Relaxed structures: CoNiGeSi

Superlattices of CoNiGeSi and CoPtGeSi were built with (001) interfaces. Each has n planes of Ni and then n of Pt, and n was varied. Indices refer to the conventional cell of the ordered crystal (Pmm2). On the tetragonal axes of the simpler crystal in which Si and Ge aren't told apart, (001) is of the type {001}. Each stands free: its atoms and lattice relaxed, so the two kinds of layer share one in-plane lattice. The two pure crystals are given unstrained, in the same structure.

Co2NiPtGe2Si2 (Pmm2), 1 + 1 superlattice, spin-polarized, relaxed in SCAN (VASP):
{"group": "Pmm2", "cell": {"a": 3.054, "b": 3.395, "c": 9.702}, "sites": [["Co", "1a", 0, 0, 0.3272], ["Co", "1a", 0, 0, 0.842], ["Ge", "1d", 0.5, 0.5, 0.4073], ["Ge", "1d", 0.5, 0.5, 0.9264], ["Ni", "1d", 0.5, 0.5, 0.1676], ["Pt", "1d", 0.5, 0.5, 0.6666], ["Si", "1a", 0, 0, 0.0871], ["Si", "1a", 0, 0, 0.5758]]}

CoPtGeSi (P4mm), relaxed in PBEsol (VASP):
{"group": "P4mm", "cell": {"a": 3.264, "c": 5.031}, "sites": [["Co", "1a", 0, 0, 0.6833], ["Ge", "1b", 0.5, 0.5, 0.8312], ["Pt", "1b", 0.5, 0.5, 0.333], ["Si", "1a", 0, 0, 0.1525]]}

CoPtGeSi (P4mm), relaxed in SCAN (VASP):
{"group": "P4mm", "cell": {"a": 3.269, "c": 4.975}, "sites": [["Co", "1a", 0, 0, 0.6839], ["Ge", "1b", 0.5, 0.5, 0.8296], ["Pt", "1b", 0.5, 0.5, 0.3302], ["Si", "1a", 0, 0, 0.1564]]}

CoPtGeSi (P4mm), relaxed in PBE (CP2K):
{"group": "P4mm", "cell": {"a": 3.319, "c": 5.086}, "sites": [["Co", "1a", 0, 0, 0.6828], ["Ge", "1b", 0.5, 0.5, 0.8292], ["Pt", "1b", 0.5, 0.5, 0.3307], ["Si", "1a", 0, 0, 0.1573]]}
